Relaxed structures: SrZrO3

In SrZrO3, a fraction x of the Sr atoms was replaced by Ca. Every composition used one cell of 20 atoms with 4 of these sites, and the atoms and the lattice relaxed.

SrZrO3 (I4/mcm), relaxed in TM (VASP):
{"group": "I4/mcm", "cell": {"a": 5.776, "c": 8.382}, "sites": [["O", "4a", 0, 0, 0.25], ["O", "8h", 0.1919, 0.3081, 0], ["Sr", "4b", 0, 0.5, 0.25], ["Zr", "4c", 0, 0, 0]]}

Sr3CaZr4O12 (P-42m), unstable to distortion according to a learned potential, relaxed in PBEsol (GPAW):
{"group": "P-42m", "cell": {"a": 5.702, "c": 8.293}, "sites": [["Ca", "1c", 0, 0, 0.5], ["O", "2e", 0, 0.5, 0], ["O", "2f", 0, 0.5, 0.5], ["O", "4n", 0.1842, 0.1842, 0.74], ["O", "4n", 0.313, 0.313, 0.2474], ["Sr", "1a", 0, 0, 0], ["Sr", "1b", 0.5, 0.5, 0.5], ["Sr", "1d", 0.5, 0.5, 0], ["Zr", "4m", 0, 0.5, 0.2519]]}

Sr3CaZr4O12 (P-42m), unstable to distortion according to a learned potential, relaxed in r2SCAN (VASP):
{"group": "P-42m", "cell": {"a": 5.745, "c": 8.343}, "sites": [["Ca", "1c", 0, 0, 0.5], ["O", "2e", 0, 0.5, 0], ["O", "2f", 0, 0.5, 0.5], ["O", "4n", 0.1857, 0.1857, 0.7403], ["O", "4n", 0.3115, 0.3115, 0.2475], ["Sr", "1a", 0, 0, 0], ["Sr", "1b", 0.5, 0.5, 0.5], ["Sr", "1d", 0.5, 0.5, 0], ["Zr", "4m", 0, 0.5, 0.2519]]}

Sr3CaZr4O12 (P-42m), unstable to distortion according to a learned potential, relaxed in TM (VASP):
{"group": "P-42m", "cell": {"a": 5.741, "c": 8.365}, "sites": [["Ca", "1c", 0, 0, 0.5], ["O", "2e", 0, 0.5, 0], ["O", "2f", 0, 0.5, 0.5], ["O", "4n", 0.1848, 0.1848, 0.7401], ["O", "4n", 0.3124, 0.3124, 0.2473], ["Sr", "1a", 0, 0, 0], ["Sr", "1b", 0.5, 0.5, 0.5], ["Sr", "1d", 0.5, 0.5, 0], ["Zr", "4m", 0, 0.5, 0.2518]]}

SrCaZr2O6 (I-42m), relaxed in HSE06 (VASP):
{"group": "I-42m", "cell": {"a": 5.704, "c": 8.289}, "sites": [["Ca", "2b", 0, 0, 0.5], ["O", "4c", 0, 0.5, 0], ["O", "8i", 0.1835, 0.1835, 0.7382], ["Sr", "2a", 0, 0, 0], ["Zr", "4d", 0, 0.5, 0.25]]}

SrCaZr2O6 (I-42m), relaxed in TM (VASP):
{"group": "I-42m", "cell": {"a": 5.704, "c": 8.345}, "sites": [["Ca", "2b", 0, 0, 0.5], ["O", "4c", 0, 0.5, 0], ["O", "8i", 0.1812, 0.1812, 0.7371], ["Sr", "2a", 0, 0, 0], ["Zr", "4d", 0, 0.5, 0.25]]}

SrCa3Zr4O12 (P-42m), unstable to distortion according to a learned potential, relaxed in PBEsol (GPAW):
{"group": "P-42m", "cell": {"a": 5.646, "c": 8.235}, "sites": [["Ca", "1b", 0.5, 0.5, 0.5], ["Ca", "1c", 0, 0, 0.5], ["Ca", "1d", 0.5, 0.5, 0], ["O", "2e", 0, 0.5, 0], ["O", "2f", 0, 0.5, 0.5], ["O", "4n", 0.178, 0.178, 0.7396], ["O", "4n", 0.3244, 0.3244, 0.2465], ["Sr", "1a", 0, 0, 0], ["Zr", "4m", 0, 0.5, 0.2517]]}

SrCa3Zr4O12 (P-42m), unstable to distortion according to a learned potential, relaxed in r2SCAN (VASP):
{"group": "P-42m", "cell": {"a": 5.687, "c": 8.285}, "sites": [["Ca", "1b", 0.5, 0.5, 0.5], ["Ca", "1c", 0, 0, 0.5], ["Ca", "1d", 0.5, 0.5, 0], ["O", "2e", 0, 0.5, 0], ["O", "2f", 0, 0.5, 0.5], ["O", "4n", 0.1792, 0.1792, 0.7398], ["O", "4n", 0.3232, 0.3232, 0.2468], ["Sr", "1a", 0, 0, 0], ["Zr", "4m", 0, 0.5, 0.2518]]}

SrCa3Zr4O12 (P-42m), unstable to distortion according to a learned potential, relaxed in TM (VASP):
{"group": "P-42m", "cell": {"a": 5.681, "c": 8.311}, "sites": [["Ca", "1b", 0.5, 0.5, 0.5], ["Ca", "1c", 0, 0, 0.5], ["Ca", "1d", 0.5, 0.5, 0], ["O", "2e", 0, 0.5, 0], ["O", "2f", 0, 0.5, 0.5], ["O", "4n", 0.1782, 0.1782, 0.7396], ["O", "4n", 0.3242, 0.3242, 0.2464], ["Sr", "1a", 0, 0, 0], ["Zr", "4m", 0, 0.5, 0.2517]]}

CaZrO3 (I4/mcm), relaxed in TM (VASP):
{"group": "I4/mcm", "cell": {"a": 5.655, "c": 8.277}, "sites": [["Ca", "4b", 0, 0.5, 0.25], ["O", "4a", 0, 0, 0.25], ["O", "8h", 0.1731, 0.3269, 0], ["Zr", "4c", 0, 0, 0]]}
